Computed properties of NbPd6Sb (P4/mmm)

NbPd6Sb was derived from ZrPd6Sb (P4/mmm) by replacing Zr by Nb.

Method
r2SCAN: meta-GGA DFT (our DFT code), gave the structure
PBEsol: plane-wave DFT (our DFT code), relaxed for itself

Computing times, on virtual CPUs of a shared AMD EPYC server
Method | k-points | One run
r2SCAN (our DFT code) | 7×7×10 | 69 s on 1 CPU
PBEsol (our DFT code) | 7×7×10 | 46 s on 1 CPU
TASK (VASP) | 7×7×10 | not given
r2SCAN+SOC (our DFT code) | 7×7×10 | 78 s on 2 CPUs
HSE06 (our DFT code) | 6×6×8 | 1.8 min on 6 CPUs
One run is the wall time to compute the 8-atom cell from scratch, at fixed geometry with those k-points, plus any analysis of its bands, orbitals and charges, which differs between methods.

The resistivity is only the part that phonons cause in a perfect, ordered crystal, by the Boltzmann equation with harmonic phonons and no thermal expansion. In tests, half of 74 compounds measured 1.1 to 2 times r2SCAN's value, or 1.2 to 2.1 times PBEsol's, in part from their defects. A quarter measured more, carbides often several times as much, and a few about a third less than was computed. The mean over directions is the inverse of the mean conductivity, and is near a polycrystal's value.

Structure
The crystal is tetragonal (P4/mmm). Its primitive cell in JSON:
{"lattice_angstrom": [[5.6731, 0.0, 0.0], [0.0, 5.6731, 0.0], [0.0, 0.0, 3.926]], "species": ["Nb", "Pd", "Pd", "Pd", "Pd", "Pd", "Pd", "Sb"], "fractional": [[0.0, 0.0, 0.0], [0.0, 0.5, 0.0], [0.5, 0.0, 0.0], [0.2411, 0.2411, 0.5], [0.7589, 0.7589, 0.5], [0.7589, 0.2411, 0.5], [0.2411, 0.7589, 0.5], [0.5, 0.5, 0.0]]}

Properties
Property | r2SCAN | PBEsol
Formation energy (eV/atom) | −0.375 | −0.400
Volume per atom (Å³) | 15.79 | 15.45
Resistivity from phonons at 300 K (mean over directions), in μΩ cm | 41.2 | 43.6
Bulk modulus (GPa) | n/a | 195

It has no band gap in r2SCAN, and the states at the Fermi level are mainly Pd d and Nb d. It has none in HSE06 either.

Stability
At 0 K, r2SCAN finds no imaginary vibration in a supercell of 96 atoms.